Cs2Fe3ZrF12 (R-3m)

Cs2Fe3ZrF12 was modelled from Cs2Cu3ZrF12 (R-3m) by replacing Cu by Fe.

GPAW relaxed the cell in PBE, with GPAW's PBE PAW data sets, plane waves to 600 eV, Gaussian smearing of 0.1 eV. A copy was also relaxed with the machine-learned potential PET-OMat-S.

Computing times, on virtual CPUs of a shared server
Method | k-points | One run
PBE (GPAW) | 5×5×5 | 4.6 min on 8 CPUs
PET-OMat-S | n/a | under 1 s on 1 CPU
One run is the wall time to compute the 18-atom cell from scratch, at fixed geometry with those k-points, plus any analysis of its bands, orbitals and charges, which differs between methods.

The spins were started parallel, and another order may lie lower.

{"space_group": "R-3m (No. 166, hexagonal axes)", "abc_angstrom": [7.501, 7.501, 20.059], "angles": [90, 90, 120], "sites": [["F", "18h", 0.0761, 0.538, 0.11], ["F", "18h", 0.3973, 0.1986, 0.0218], ["Fe", "9e", 0, 0.5, 0], ["Zr", "3b", 0, 0, 0.5], ["Cs", "6c", 0, 0, 0.1055]]}

Cs has 3 F at 3.08 Å; Zr has 6 F at 2.02 Å; Fe has 6 F at 2.04 to 2.26 Å.

At 0 K, PET-OMat-S finds it unstable, with imaginary vibration at the zone centre (down to 174i cm⁻¹).

Property | PBE | PET-OMat-S
Band gap (eV) | 0.25 | n/a
Formation energy (eV/atom) | −2.635 | n/a
Spin moment per atom (μB) | 0.67 | n/a
Volume per atom (Å³) | 18.10 | 18.46
Bulk modulus (GPa) | n/a | 31

The PBE gap is so narrow that the bands may be crossed or inverted. Local-orbital PBE in the program CP2K has no result, as it didn't converge within the allowed steps.